Relaxed structures: SnHfGe2O7

The amount of Ga in SnHfGe2O7 was varied, by putting it in place of one Ge atom in cells of 33 and 22 atoms. In each cell the atoms and the lattice relaxed.

Ga substituting for Ge in SnHfGe2O7 (C2), 16.7% Ga, spin-polarized, relaxed in HSE06:
33
Lattice="4.5315 4.4143 -4.8432 -4.4657 4.3141 4.813 6.2367 0.0311 4.7568" pbc="T T T"
O 5.3 4.724 -1.175
O 2.885 6.135 -1.176
O 2.548 3.078 -1.127
Hf 3.562 4.445 -0.06
Sn 6.863 3.505 0.067
O 4.832 3.156 0.968
O 1.944 4.653 1.136
O 1.38 7.47 1.092
O 0.604 1.733 1.243
O 9.16 4.695 1.154
O 4.171 6.19 1.234
Ga 4.82 1.577 1.932
O 3.094 0.8 2.029
Ge 1.223 5.964 2.012
Ge 8.392 6.012 1.998
O -0.464 5.483 2.126
O 6.726 5.402 2.154
Ge 1.582 1.489 2.66
Ge 5.152 5.997 2.688
Ge -2.046 5.924 2.759
O 5.607 1.648 3.578
O 1.949 2.896 3.58
O 4.37 4.77 3.644
O 1.926 6.035 3.604
O 5.423 7.423 3.619
O -2.568 4.666 3.884
Hf 2.68 4.328 4.732
Hf 6.188 0.097 4.77
Sn 6.164 3.476 4.777
Sn -1.109 3.566 5.154
O 0.852 4.456 5.682
O 3.884 3.066 5.877
O 3.104 5.937 6.147

Ga substituting for Ge in SnHfGe2O7 (C2), 16.7% Ga, spin-polarized, relaxed in PBEsol:
33
Lattice="4.5126 4.3964 -4.8453 -4.4504 4.2913 4.8073 6.227 0.0241 4.7681" pbc="T T T"
O 5.273 4.664 -1.189
O 2.914 6.134 -1.162
O 2.498 3.077 -1.112
Hf 3.569 4.408 -0.048
Sn 6.896 3.521 0.084
O 4.819 3.153 0.983
O 1.925 4.613 1.128
O 1.359 7.449 1.073
O 0.581 1.729 1.235
O 9.116 4.641 1.168
O 4.16 6.133 1.216
Ga 4.823 1.572 1.944
O 3.098 0.787 2.046
Ge 1.224 5.945 2.02
Ge 8.391 5.996 2.018
O -0.467 5.417 2.124
O 6.724 5.34 2.181
Ge 1.567 1.473 2.656
Ge -2.057 5.898 2.745
Ge 5.133 5.957 2.686
O 5.616 1.642 3.588
O 1.908 2.888 3.594
O 4.372 4.705 3.644
O 1.958 6.013 3.608
O 5.362 7.393 3.63
O -2.581 4.614 3.855
Hf 2.682 4.297 4.731
Hf 6.171 0.094 4.777
Sn 6.2 3.503 4.776
Sn -1.098 3.542 5.124
O 0.866 4.423 5.687
O 3.881 3.069 5.89
O 3.087 5.93 6.128

Ga substituting for Ge in SnHfGe2O7 (C2), 16.7% Ga, spin-polarized, relaxed in r2SCAN:
33
Lattice="4.5138 4.3668 -4.818 -4.4451 4.2811 4.8033 6.2514 0.0412 4.7783" pbc="T T T"
O 5.271 4.653 -1.183
O 2.532 3.044 -1.09
O 2.867 6.09 -1.129
Hf 3.566 4.389 -0.025
Sn 6.881 3.502 0.078
O 4.863 3.141 1.001
O 1.411 7.408 1.101
O 0.593 1.744 1.237
O 1.965 4.578 1.199
O 9.177 4.617 1.245
O 4.171 6.146 1.242
O 3.096 0.814 2.008
Ga 4.835 1.567 1.97
Ge 1.24 5.911 2.041
O -0.455 5.436 2.119
Ge 8.413 5.963 2.052
O 6.735 5.363 2.155
Ge 1.578 1.484 2.65
Ge -2.041 5.883 2.743
Ge 5.157 5.951 2.694
O 5.598 1.653 3.625
O 1.94 2.862 3.619
O 4.365 4.712 3.63
O 1.922 5.992 3.644
O 5.424 7.354 3.663
O -2.581 4.61 3.845
Hf 6.201 0.096 4.801
Sn 6.181 3.488 4.79
Hf 2.698 4.287 4.754
Sn -1.077 3.553 5.115
O 0.905 4.395 5.75
O 3.948 3.06 5.892
O 3.126 5.93 6.148

Ga substituting for Ge in SnHfGe2O7 (C2), 16.7% Ga, spin-polarized, relaxed in r2SCAN+D3(BJ):
33
Lattice="4.4932 4.3317 -4.8026 -4.4269 4.255 4.7936 6.2405 0.0425 4.7808" pbc="T T T"
O 5.24 4.597 -1.195
O 2.497 3.02 -1.068
O 2.856 6.053 -1.111
Hf 3.558 4.35 -0.011
Sn 6.878 3.494 0.082
O 4.864 3.125 1.011
O 1.42 7.358 1.1
O 0.584 1.743 1.232
O 1.964 4.528 1.224
O 4.158 6.104 1.24
O 9.156 4.562 1.28
O 3.088 0.818 1.998
Ga 4.829 1.559 1.984
O -0.452 5.408 2.121
Ge 1.244 5.872 2.052
Ge 8.399 5.92 2.072
O 6.721 5.325 2.16
Ge 1.569 1.474 2.641
Ge -2.041 5.85 2.734
Ge 5.14 5.907 2.692
O 5.586 1.65 3.638
O 1.917 2.835 3.634
O 4.348 4.661 3.613
O 1.921 5.958 3.655
O 5.395 7.299 3.677
O -2.579 4.567 3.822
Hf 6.19 0.09 4.806
Sn 6.186 3.486 4.787
Hf 2.697 4.253 4.758
Sn -1.059 3.54 5.092
O 0.917 4.355 5.767
O 3.958 3.047 5.894
O 3.124 5.909 6.137

Ga substituting for Ge in SnHfGe2O7 (C2), 25% Ga, spin-polarized, relaxed in HSE06:
22
Lattice="2.6034 -4.3238 4.817 2.6722 4.3122 4.7666 -7.143 -0.0561 0.0706" pbc="T T T"
O -1.812 0.105 0.975
O -4.089 0.787 2.043
Ga -2.344 1.543 2.06
Ge -5.618 1.385 2.707
O 1.936 -2.682 3.619
O 1.881 2.854 3.578
O -1.915 -1.284 3.723
O 0.768 0.259 3.677
O -1.607 1.725 3.738
Hf -0.958 0.04 4.833
Sn 2.344 -0.87 4.944
Sn -1.142 3.471 5.106
O 0.327 -1.234 5.866
O -3.187 2.988 5.934
O 3.026 -2.737 6.106
O -2.554 0.176 6.062
O -0.383 1.745 6.162
Ge -3.294 1.492 6.882
O 2.18 1.037 7.029
Ge 0.603 1.572 7.602
O -0.02 0.305 8.659
Hf 5.201 -0.025 9.532

Ga substituting for Ge in SnHfGe2O7 (C2), 25% Ga, spin-polarized, relaxed in PBEsol (doubtful):
22
Lattice="2.597 -4.3183 4.8357 2.6687 4.2947 4.7729 -7.1217 -0.0587 0.0663" pbc="T T T"
O -1.819 0.1 0.97
O -4.064 0.789 2.052
Ga -2.315 1.559 2.067
Ge -5.614 1.379 2.705
O 1.838 2.865 3.588
O -5.145 -2.737 3.694
O -1.941 -1.282 3.732
O 0.766 0.23 3.674
O -1.566 1.732 3.743
Hf -0.945 0.023 4.834
Sn 2.388 -0.838 4.963
Sn -1.115 3.471 5.122
O 0.323 -1.217 5.882
O -3.206 2.985 5.949
O -2.566 0.149 6.045
O 2.994 -2.724 6.12
O -0.386 1.711 6.165
Ge -3.273 1.482 6.901
O 2.186 0.959 7.07
Ge 0.599 1.539 7.616
O -0.006 0.257 8.686
Hf 5.196 -0.037 9.555

Ga substituting for Ge in SnHfGe2O7 (C2), 25% Ga, spin-polarized, relaxed in r2SCAN:
22
Lattice="2.6216 -4.2681 4.8198 2.6903 4.2765 4.7876 -7.1409 -0.0555 0.0425" pbc="T T T"
O -1.775 0.083 1.031
O -4.081 0.806 2.004
Ga -2.324 1.537 2.074
Ge -5.621 1.386 2.67
O 1.949 -2.633 3.641
O 0.745 0.228 3.623
O 1.864 2.82 3.626
O -1.938 -1.27 3.732
O -1.604 1.72 3.756
Hf -0.941 0.03 4.833
Sn 2.383 -0.812 4.927
Sn -1.106 3.467 5.086
O 0.376 -1.196 5.867
O -3.137 2.973 5.925
O 3.052 -2.645 6.09
O -2.514 0.144 6.101
O -0.361 1.743 6.146
Ge -3.252 1.486 6.891
O 2.211 1.035 7.043
Ge 0.622 1.57 7.59
O -0.007 0.293 8.632
Hf 5.242 -0.016 9.571

Ga substituting for Ge in SnHfGe2O7 (C2), 25% Ga, spin-polarized, relaxed in r2SCAN+D3(BJ):
22
Lattice="2.6242 -4.2317 4.8147 2.6862 4.2451 4.7904 -7.1185 -0.0497 0.0312" pbc="T T T"
O -1.758 0.073 1.053
O -4.066 0.817 1.987
Ga -2.308 1.534 2.08
Ge -5.609 1.384 2.651
O 1.962 -2.601 3.643
O 0.729 0.201 3.585
O 1.835 2.793 3.648
O -1.962 -1.257 3.735
O -1.591 1.718 3.758
Hf -0.931 0.025 4.827
Hf 2.62 4.215 4.76
Sn 2.401 -0.779 4.913
Sn -1.084 3.457 5.068
O 0.398 -1.174 5.86
O -3.108 2.957 5.911
O 3.057 -2.596 6.072
O -2.494 0.127 6.112
O -0.351 1.736 6.128
Ge -3.223 1.482 6.89
O 2.218 1.034 7.054
Ge 0.622 1.564 7.576
O 0 0.279 8.607
